Relaxed structures: Sc6As2PS3

In Sc6As2PS3, every As atom was replaced by Sb or Bi. Each began in the structure of Sc6As2PS3, and the atoms and the lattice relaxed within its symmetry.

Sc6As2PS3 (C2/m), relaxed in LDA (VASP):
{"group": "C2/m", "cell": {"a": 6.392, "b": 11.07, "c": 6.378, "beta": 109.5}, "sites": [["As", "4g", 0, 0.3335, 0], ["P", "2a", 0, 0, 0], ["S", "2d", 0, 0.5, 0.5], ["S", "4h", 0, 0.1683, 0.5], ["Sc", "4i", 0.2422, 0, 0.749], ["Sc", "8j", 0.2468, 0.163, 0.2515]]}

Sc6As2PS3 (C2/m), relaxed in OFR2 (VASP):
{"group": "C2/m", "cell": {"a": 6.481, "b": 11.226, "c": 6.472, "beta": 109.5}, "sites": [["As", "4g", 0, 0.3334, 0], ["P", "2a", 0, 0, 0], ["S", "2d", 0, 0.5, 0.5], ["S", "4h", 0, 0.168, 0.5], ["Sc", "4i", 0.2432, 0, 0.7523], ["Sc", "8j", 0.2459, 0.1629, 0.2485]]}

Sc6As2PS3 (C2/m), relaxed in r2SCAN+SOC (our DFT code):
{"group": "C2/m", "cell": {"a": 6.521, "b": 11.296, "c": 6.518, "beta": 109.49}, "sites": [["As", "4g", 0, 0.3333, 0], ["P", "2a", 0, 0, 0], ["S", "2d", 0, 0.5, 0.5], ["S", "4h", 0, 0.1677, 0.5], ["Sc", "4i", 0.2432, 0, 0.7537], ["Sc", "8j", 0.2454, 0.1628, 0.2476]]}

Sc6Sb2PS3 (C2/m), relaxed in PBEsol (our DFT code):
{"group": "C2/m", "cell": {"a": 6.617, "b": 11.428, "c": 6.606, "beta": 109.54}, "sites": [["P", "2a", 0, 0, 0], ["S", "2d", 0, 0.5, 0.5], ["S", "4h", 0, 0.1715, 0.5], ["Sb", "4g", 0, 0.3336, 0], ["Sc", "4i", 0.2208, 0, 0.7343], ["Sc", "8j", 0.2443, 0.1554, 0.2674]]}

Sc6Sb2PS3 (C2/m), relaxed in OFR2 (VASP):
{"group": "C2/m", "cell": {"a": 6.666, "b": 11.512, "c": 6.635, "beta": 109.6}, "sites": [["P", "2a", 0, 0, 0], ["S", "2d", 0, 0.5, 0.5], ["S", "4h", 0, 0.171, 0.5], ["Sb", "4g", 0, 0.3335, 0], ["Sc", "4i", 0.2214, 0, 0.7374], ["Sc", "8j", 0.2431, 0.1551, 0.2647]]}

Sc6Sb2PS3 (C2/m), relaxed in r2SCAN+SOC (our DFT code):
{"group": "C2/m", "cell": {"a": 6.717, "b": 11.598, "c": 6.681, "beta": 109.61}, "sites": [["P", "2a", 0, 0, 0], ["S", "2d", 0, 0.5, 0.5], ["S", "4h", 0, 0.17, 0.5], ["Sb", "4g", 0, 0.3332, 0], ["Sc", "4i", 0.2213, 0, 0.7398], ["Sc", "8j", 0.2425, 0.1547, 0.2637]]}

Sc6Sb2PS3 (C2/m), relaxed in LDA (CP2K):
{"group": "C2/m", "cell": {"a": 6.545, "b": 11.305, "c": 6.542, "beta": 109.52}, "sites": [["P", "2a", 0, 0, 0], ["S", "2d", 0, 0.5, 0.5], ["S", "4h", 0, 0.1715, 0.5], ["Sb", "4g", 0, 0.3337, 0], ["Sc", "4i", 0.2217, 0, 0.7331], ["Sc", "8j", 0.2453, 0.1561, 0.2683]]}

Sc6Bi2PS3 (C2/m), relaxed in PBEsol (our DFT code):
{"group": "C2/m", "cell": {"a": 6.678, "b": 11.502, "c": 6.664, "beta": 109.55}, "sites": [["Bi", "4g", 0, 0.3339, 0], ["P", "2a", 0, 0, 0], ["S", "2d", 0, 0.5, 0.5], ["S", "4h", 0, 0.1729, 0.5], ["Sc", "4i", 0.213, 0, 0.7291], ["Sc", "8j", 0.2439, 0.1531, 0.2735]]}

Sc6Bi2PS3 (C2/m), relaxed in LDA (VASP):
{"group": "C2/m", "cell": {"a": 6.612, "b": 11.39, "c": 6.619, "beta": 109.48}, "sites": [["Bi", "4g", 0, 0.3341, 0], ["P", "2a", 0, 0, 0], ["S", "2d", 0, 0.5, 0.5], ["S", "4h", 0, 0.1733, 0.5], ["Sc", "4i", 0.2134, 0, 0.7269], ["Sc", "8j", 0.2449, 0.1537, 0.2749]]}

Sc6Bi2PS3 (C2/m), relaxed in OFR2 (VASP):
{"group": "C2/m", "cell": {"a": 6.729, "b": 11.597, "c": 6.678, "beta": 109.66}, "sites": [["Bi", "4g", 0, 0.3337, 0], ["P", "2a", 0, 0, 0], ["S", "2d", 0, 0.5, 0.5], ["S", "4h", 0, 0.1724, 0.5], ["Sc", "4i", 0.214, 0, 0.7328], ["Sc", "8j", 0.242, 0.1526, 0.2696]]}

Sc6Bi2PS3 (C2/m), relaxed in r2SCAN+SOC (our DFT code):
{"group": "C2/m", "cell": {"a": 6.774, "b": 11.679, "c": 6.72, "beta": 109.68}, "sites": [["Bi", "4g", 0, 0.3334, 0], ["P", "2a", 0, 0, 0], ["S", "2d", 0, 0.5, 0.5], ["S", "4h", 0, 0.1713, 0.5], ["Sc", "4i", 0.2138, 0, 0.7347], ["Sc", "8j", 0.2414, 0.152, 0.2689]]}

Sc6Bi2PS3 (C2/m), relaxed in HSE06 (our DFT code):
{"group": "C2/m", "cell": {"a": 6.77, "b": 11.671, "c": 6.69, "beta": 109.74}, "sites": [["Bi", "4g", 0, 0.3333, 0], ["P", "2a", 0, 0, 0], ["S", "2d", 0, 0.5, 0.5], ["S", "4h", 0, 0.1715, 0.5], ["Sc", "4i", 0.2129, 0, 0.7351], ["Sc", "8j", 0.2404, 0.1514, 0.2684]]}

Sc6Sb2PS3 (C2/m), held on the lattice of Sc6As2PS3, relaxed in r2SCAN (our DFT code):
{"group": "C2/m", "cell": {"a": 6.522, "b": 11.297, "c": 6.518, "beta": 109.49}, "sites": [["P", "2a", 0, 0, 0], ["S", "2d", 0, 0.5, 0.5], ["S", "4h", 0, 0.172, 0.5], ["Sb", "4g", 0, 0.3338, 0], ["Sc", "4i", 0.2222, 0, 0.734], ["Sc", "8j", 0.2443, 0.1559, 0.2663]]}

Sc6Sb2PS3 (C2/m), held on the lattice of Sc6As2PS3, relaxed in PBEsol (our DFT code):
{"group": "C2/m", "cell": {"a": 6.445, "b": 11.161, "c": 6.432, "beta": 109.5}, "sites": [["P", "2a", 0, 0, 0], ["S", "2d", 0, 0.5, 0.5], ["S", "4h", 0, 0.173, 0.5], ["Sb", "4g", 0, 0.3342, 0], ["Sc", "4i", 0.2212, 0, 0.7296], ["Sc", "8j", 0.2456, 0.1563, 0.2694]]}

Sc6Sb2PS3 (C2/m), held on the lattice of Sc6As2PS3, relaxed in OFR2 (VASP):
{"group": "C2/m", "cell": {"a": 6.481, "b": 11.226, "c": 6.472, "beta": 109.5}, "sites": [["P", "2a", 0, 0, 0], ["S", "2d", 0, 0.5, 0.5], ["S", "4h", 0, 0.1726, 0.5], ["Sb", "4g", 0, 0.3341, 0], ["Sc", "4i", 0.2221, 0, 0.7322], ["Sc", "8j", 0.2446, 0.1561, 0.2668]]}

Sc6Sb2PS3 (C2/m), held on the lattice of Sc6As2PS3, relaxed in r2SCAN+SOC (our DFT code):
{"group": "C2/m", "cell": {"a": 6.521, "b": 11.296, "c": 6.518, "beta": 109.49}, "sites": [["P", "2a", 0, 0, 0], ["S", "2d", 0, 0.5, 0.5], ["S", "4h", 0, 0.172, 0.5], ["Sb", "4g", 0, 0.3339, 0], ["Sc", "4i", 0.2221, 0, 0.7339], ["Sc", "8j", 0.2443, 0.1559, 0.2663]]}

Sc6Sb2PS3 (C2/m), held on the lattice of Sc6As2PS3, relaxed in LDA (CP2K):
{"group": "C2/m", "cell": {"a": 6.381, "b": 11.05, "c": 6.366, "beta": 109.51}, "sites": [["P", "2a", 0, 0, 0], ["S", "2d", 0, 0.5, 0.5], ["S", "4h", 0, 0.1727, 0.5], ["Sb", "4g", 0, 0.3342, 0], ["Sc", "4i", 0.2221, 0, 0.7291], ["Sc", "8j", 0.2463, 0.1569, 0.2698]]}
